Hexagonal AuPd2Sn from first principles

This crystal was modelled from AuAg2Sn (P-6m2; itself made from Ag3Sn by substitution) by replacing Ag by Pd.

r2SCAN: meta-GGA DFT, gave the structure
PBEsol: plane-wave DFT, relaxed for itself

Computing times, on virtual CPUs of a shared Intel Xeon (Granite Rapids) server
Method | k-points | One run
r2SCAN | 15×15×4 | 1.7 min on 1 CPU
PBEsol | 15×15×4 | 41 s on 1 CPU
r2SCAN+SOC | 15×15×4 | 7.7 min on 2 CPUs
One run is the wall time to compute the 4-atom cell from scratch, at fixed geometry with those k-points, plus any analysis of its bands, orbitals and charges, which differs between methods.

The plasma energy is the unscreened one, from the bands' slopes on the Fermi surface, which was sampled on a fine grid of its own, and not on the k-mesh. It is not the plasmon's energy, which is shifted by transitions between bands. Among metals that have been measured, Drude fits to optical data mostly come within 10% of such values for simple and noble metals. They are up to about 40% lower for transition metals and their compounds, and lower still for strongly correlated ones. The mean over directions is a root mean square. Spin-orbit coupling can matter with Au: in tests on metals with 5d elements, it lowered the plasma energy by 5% typically and 17% at most. The product ρλ of resistivity and mean free path follows from the Fermi surface alone, which was sampled on a fine grid of its own, and not on the k-mesh. It assumes one mean free path λ for all electrons, and gives neither ρ nor λ by itself. The smaller it is, the less resistivity a thin film's or wire's surfaces add. As a guide to real films it is rough: among metals that have been measured, fits to resistivity against thickness match it for some, and are larger for most, at times tenfold. The mean over directions is a harmonic one. Spin-orbit coupling can matter with Au: in tests on W and Pt, it raised ρλ by 10 to 25%.

The crystal is hexagonal (P-6m2). Its primitive cell in extended XYZ format, in Å:
4
Lattice="3.2511 0 0 -1.6256 2.8155 0 0 0 7.9285" pbc="T T T"
Pd 1.626 0.939 1.901
Pd 1.626 0.939 6.027
Sn 0 0 0
Au 0 0 3.964

Property | r2SCAN | PBEsol
Formation energy (eV/atom) | −0.205 | −0.211
Volume per atom (Å³) | 18.14 | 17.29
Drude plasma energy (mean over directions), in eV | 5.02 | 5.15
Resistivity times mean free path, ρλ (mean over directions), in 10⁻¹⁶ Ω m² | 16.25 | 13.38

It has no band gap in r2SCAN, and the states at the Fermi level are mainly Pd d and Sn p.

At 0 K, the machine-learned potential MACE-MPA-0 finds a vibration that is very soft or unstable.